Relaxed structures: FeAl6Ge2

Films of FeAl6Ge2 with (10-10) faces were cut to different thicknesses. Each has the bulk's composition, and bare surfaces. Indices refer to the conventional cell of the ordered crystal (P-62m). The in-plane lattice was held at the bulk's, and all atoms relaxed.

FeAl6Ge2 (P-62m), relaxed in r2SCAN+rVV10:
{"group": "P-62m", "cell": {"a": 6.698, "c": 3.635}, "sites": [["Al", "3f", 0, 0.3641, 0], ["Al", "3g", 0, 0.7584, 0.5], ["Fe", "1a", 0, 0, 0], ["Ge", "2d", "1/3", "2/3", 0.5]]}

The (10-10) surface of FeAl6Ge2 (P-62m), 5.8 Å film, relaxed in r2SCAN:
9
Lattice="6.7091 0 0 0 3.6464 0 0 0 17.2698" pbc="T T F"
Ge 0.062 1.823 6.461
Al 1.793 0 6.762
Al 4.311 1.823 7.317
Fe 3.441 0 8.635
Al 6.053 0 8.635
Al 1.656 1.823 8.635
Al 4.311 1.823 9.953
Al 1.793 0 10.508
Ge 0.062 1.823 10.809

The (10-10) surface of FeAl6Ge2 (P-62m), 5.8 Å film, relaxed in PBEsol:
9
Lattice="6.7284 0 0 0 3.6086 0 0 0 17.2698" pbc="T T F"
Ge 0.059 1.804 6.464
Al 1.84 0 6.72
Al 4.308 1.804 7.294
Fe 3.438 0 8.635
Al 6.058 0 8.635
Al 1.641 1.804 8.635
Al 4.308 1.804 9.976
Al 1.84 0 10.549
Ge 0.059 1.804 10.806

The (10-10) surface of FeAl6Ge2 (P-62m), 5.8 Å film, relaxed in r2SCAN+rVV10:
9
Lattice="6.698 0 0 0 3.6347 0 0 0 17.2698" pbc="T T F"
Ge 0.06 1.817 6.467
Al 1.796 0 6.755
Al 4.301 1.817 7.313
Fe 3.434 0 8.635
Al 6.043 0 8.635
Al 1.65 1.817 8.635
Al 4.301 1.817 9.957
Al 1.796 0 10.514
Ge 0.06 1.817 10.803

The (10-10) surface of FeAl6Ge2 (P-62m), 11.7 Å film, relaxed in r2SCAN:
18
Lattice="6.7091 0 0 0 3.6464 0 0 0 23.0966" pbc="T T F"
Ge 6.699 1.823 6.563
Al 1.706 0 6.849
Al 4.232 1.823 7.288
Fe 3.394 0 8.543
Al 5.901 0 8.615
Al 1.746 1.823 8.729
Al 4.225 1.823 9.992
Ge 0.046 1.823 10.626
Al 2.24 0 10.771
Al 5.594 0 12.325
Ge 3.401 1.823 12.471
Al 0.871 1.823 13.104
Al 5.101 1.823 14.367
Al 2.547 0 14.482
Fe 0.04 0 14.553
Al 0.878 1.823 15.808
Al 5.06 0 16.247
Ge 3.344 1.823 16.534

The (10-10) surface of FeAl6Ge2 (P-62m), 11.7 Å film, relaxed in PBEsol:
18
Lattice="6.7284 0 0 0 3.6086 0 0 0 23.0966" pbc="T T F"
Ge 6.723 1.804 6.568
Al 1.754 0 6.802
Al 4.245 1.804 7.263
Fe 3.403 0 8.546
Al 5.934 0 8.624
Al 1.735 1.804 8.719
Al 4.233 1.804 10.001
Ge 0.04 1.804 10.625
Al 2.211 0 10.79
Al 5.575 0 12.306
Ge 3.404 1.804 12.472
Al 0.868 1.804 13.096
Al 5.099 1.804 14.378
Al 2.57 0 14.473
Fe 0.039 0 14.55
Al 0.881 1.804 15.833
Al 5.118 0 16.294
Ge 3.359 1.804 16.528

The (10-10) surface of FeAl6Ge2 (P-62m), 11.7 Å film, relaxed in r2SCAN+rVV10:
18
Lattice="6.698 0 0 0 3.6347 0 0 0 23.0966" pbc="T T F"
Ge 6.687 1.817 6.569
Al 1.711 0 6.846
Al 4.227 1.817 7.289
Fe 3.389 0 8.549
Al 5.897 0 8.624
Al 1.74 1.817 8.731
Al 4.218 1.817 9.996
Ge 0.045 1.817 10.627
Al 2.228 0 10.776
Al 5.577 0 12.321
Ge 3.394 1.817 12.47
Al 0.869 1.817 13.1
Al 5.089 1.817 14.365
Fe 0.04 0 14.548
Al 2.548 0 14.473
Al 0.878 1.817 15.807
Al 5.06 0 16.251
Ge 3.338 1.817 16.528

The (10-10) surface of FeAl6Ge2 (P-62m), 17.5 Å film, relaxed in r2SCAN:
27
Lattice="6.7091 0 0 0 3.6464 0 0 0 28.9234" pbc="T T F"
Ge 6.695 1.823 6.571
Al 1.698 0 6.857
Al 4.231 1.823 7.305
Fe 3.384 0 8.566
Al 5.901 0 8.656
Al 1.723 1.823 8.74
Al 4.21 1.823 10.023
Ge 0.02 1.823 10.616
Al 2.211 0 10.802
Al 5.516 0 12.368
Ge 3.39 1.823 12.512
Al 0.829 1.823 13.072
Fe 0.023 0 14.462
Al 2.439 0 14.462
Al 5.14 1.823 14.462
Al 0.829 1.823 15.852
Ge 3.39 1.823 16.411
Al 5.516 0 16.556
Al 2.211 0 18.121
Ge 0.02 1.823 18.307
Al 4.21 1.823 18.901
Al 1.723 1.823 20.183
Al 5.901 0 20.268
Fe 3.384 0 20.358
Al 4.231 1.823 21.618
Al 1.698 0 22.066
Ge 6.695 1.823 22.352

The (10-10) surface of FeAl6Ge2 (P-62m), 17.5 Å film, relaxed in PBEsol:
27
Lattice="6.7284 0 0 0 3.6086 0 0 0 28.9234" pbc="T T F"
Ge 6.716 1.804 6.553
Al 1.736 0 6.81
Al 4.244 1.804 7.274
Fe 3.392 0 8.558
Al 5.932 0 8.646
Al 1.711 1.804 8.725
Al 4.219 1.804 10.023
Ge 0.016 1.804 10.608
Al 2.182 0 10.814
Al 5.522 0 12.344
Ge 3.401 1.804 12.511
Al 0.841 1.804 13.06
Fe 0.026 0 14.462
Al 2.475 0 14.462
Al 5.147 1.804 14.462
Al 0.841 1.804 15.863
Ge 3.401 1.804 16.413
Al 5.522 0 16.58
Al 2.182 0 18.109
Ge 0.016 1.804 18.315
Al 4.219 1.804 18.9
Al 1.711 1.804 20.198
Al 5.932 0 20.277
Fe 3.392 0 20.365
Al 4.244 1.804 21.649
Al 1.736 0 22.114
Ge 6.716 1.804 22.37

The (10-10) surface of FeAl6Ge2 (P-62m), 17.5 Å film, relaxed in r2SCAN+rVV10:
27
Lattice="6.698 0 0 0 3.6347 0 0 0 28.9234" pbc="T T F"
Ge 6.684 1.817 6.582
Al 1.702 0 6.86
Al 4.225 1.817 7.311
Fe 3.379 0 8.576
Al 5.895 0 8.668
Al 1.717 1.817 8.748
Al 4.203 1.817 10.033
Ge 0.02 1.817 10.623
Al 2.201 0 10.813
Al 5.503 0 12.366
Ge 3.384 1.817 12.517
Al 0.829 1.817 13.072
Fe 0.022 0 14.462
Al 2.441 0 14.462
Al 5.128 1.817 14.462
Al 0.829 1.817 15.851
Ge 3.384 1.817 16.407
Al 5.503 0 16.557
Al 2.201 0 18.11
Ge 0.02 1.817 18.301
Al 4.203 1.817 18.89
Al 1.717 1.817 20.175
Fe 3.379 0 20.347
Al 5.895 0 20.255
Al 4.225 1.817 21.612
Al 1.702 0 22.063
Ge 6.684 1.817 22.342
